Relaxed structures: Sc3SnC

In Sc3SnC, every Sc atom was replaced by Lu or Hf. Each began in the structure of Sc3SnC, and the atoms and the lattice relaxed within its symmetry.

Sc3SnC (Pm-3m), relaxed in r2SCAN (our DFT code):
{"group": "Pm-3m", "cell": {"a": 4.523}, "sites": [["C", "1b", 0.5, 0.5, 0.5], ["Sc", "3c", 0, 0.5, 0.5], ["Sn", "1a", 0, 0, 0]]}

Sc3SnC (Pm-3m), relaxed in MS0 (VASP):
{"group": "Pm-3m", "cell": {"a": 4.541}, "sites": [["C", "1b", 0.5, 0.5, 0.5], ["Sc", "3c", 0, 0.5, 0.5], ["Sn", "1a", 0, 0, 0]]}

Sc3SnC (Pm-3m), relaxed in LAK (VASP):
{"group": "Pm-3m", "cell": {"a": 4.568}, "sites": [["C", "1b", 0.5, 0.5, 0.5], ["Sc", "3c", 0, 0.5, 0.5], ["Sn", "1a", 0, 0, 0]]}

Sc3SnC (Pm-3m), relaxed in optB88-vdW (CP2K):
{"group": "Pm-3m", "cell": {"a": 4.528}, "sites": [["C", "1b", 0.5, 0.5, 0.5], ["Sc", "3c", 0, 0.5, 0.5], ["Sn", "1a", 0, 0, 0]]}

Lu3SnC (Pm-3m), relaxed in r2SCAN (our DFT code):
{"group": "Pm-3m", "cell": {"a": 4.726}, "sites": [["C", "1b", 0.5, 0.5, 0.5], ["Lu", "3c", 0, 0.5, 0.5], ["Sn", "1a", 0, 0, 0]]}

Lu3SnC (Pm-3m), relaxed in MS0 (VASP):
{"group": "Pm-3m", "cell": {"a": 4.698}, "sites": [["C", "1b", 0.5, 0.5, 0.5], ["Lu", "3c", 0, 0.5, 0.5], ["Sn", "1a", 0, 0, 0]]}

Lu3SnC (Pm-3m), relaxed in LAK (VASP):
{"group": "Pm-3m", "cell": {"a": 4.771}, "sites": [["C", "1b", 0.5, 0.5, 0.5], ["Lu", "3c", 0, 0.5, 0.5], ["Sn", "1a", 0, 0, 0]]}

Lu3SnC (Pm-3m), relaxed in optB88-vdW (CP2K):
{"group": "Pm-3m", "cell": {"a": 4.738}, "sites": [["C", "1b", 0.5, 0.5, 0.5], ["Lu", "3c", 0, 0.5, 0.5], ["Sn", "1a", 0, 0, 0]]}

Hf3SnC (Pm-3m), unstable to distortion according to a learned potential, relaxed in PBEsol (our DFT code):
{"group": "Pm-3m", "cell": {"a": 4.471}, "sites": [["C", "1b", 0.5, 0.5, 0.5], ["Hf", "3c", 0, 0.5, 0.5], ["Sn", "1a", 0, 0, 0]]}

Hf3SnC (Pm-3m), unstable to distortion according to a learned potential, relaxed in MS0 (VASP):
{"group": "Pm-3m", "cell": {"a": 4.474}, "sites": [["C", "1b", 0.5, 0.5, 0.5], ["Hf", "3c", 0, 0.5, 0.5], ["Sn", "1a", 0, 0, 0]]}

Hf3SnC (Pm-3m), unstable to distortion according to a learned potential, relaxed in LAK (VASP):
{"group": "Pm-3m", "cell": {"a": 4.539}, "sites": [["C", "1b", 0.5, 0.5, 0.5], ["Hf", "3c", 0, 0.5, 0.5], ["Sn", "1a", 0, 0, 0]]}

Hf3SnC (Pm-3m), unstable to distortion according to a learned potential, relaxed in optB88-vdW (CP2K):
{"group": "Pm-3m", "cell": {"a": 4.517}, "sites": [["C", "1b", 0.5, 0.5, 0.5], ["Hf", "3c", 0, 0.5, 0.5], ["Sn", "1a", 0, 0, 0]]}

Lu3SnC (Pm-3m), held on the lattice of Sc3SnC, relaxed in r2SCAN (our DFT code):
{"group": "Pm-3m", "cell": {"a": 4.523}, "sites": [["C", "1b", 0.5, 0.5, 0.5], ["Lu", "3c", 0, 0.5, 0.5], ["Sn", "1a", 0, 0, 0]]}

Lu3SnC (Pm-3m), held on the lattice of Sc3SnC, relaxed in PBEsol (our DFT code):
{"group": "Pm-3m", "cell": {"a": 4.481}, "sites": [["C", "1b", 0.5, 0.5, 0.5], ["Lu", "3c", 0, 0.5, 0.5], ["Sn", "1a", 0, 0, 0]]}

Lu3SnC (Pm-3m), held on the lattice of Sc3SnC, relaxed in MS0 (VASP):
{"group": "Pm-3m", "cell": {"a": 4.541}, "sites": [["C", "1b", 0.5, 0.5, 0.5], ["Lu", "3c", 0, 0.5, 0.5], ["Sn", "1a", 0, 0, 0]]}

Lu3SnC (Pm-3m), held on the lattice of Sc3SnC, relaxed in LAK (VASP):
{"group": "Pm-3m", "cell": {"a": 4.568}, "sites": [["C", "1b", 0.5, 0.5, 0.5], ["Lu", "3c", 0, 0.5, 0.5], ["Sn", "1a", 0, 0, 0]]}

Lu3SnC (Pm-3m), held on the lattice of Sc3SnC, relaxed in optB88-vdW (CP2K):
{"group": "Pm-3m", "cell": {"a": 4.528}, "sites": [["C", "1b", 0.5, 0.5, 0.5], ["Lu", "3c", 0, 0.5, 0.5], ["Sn", "1a", 0, 0, 0]]}
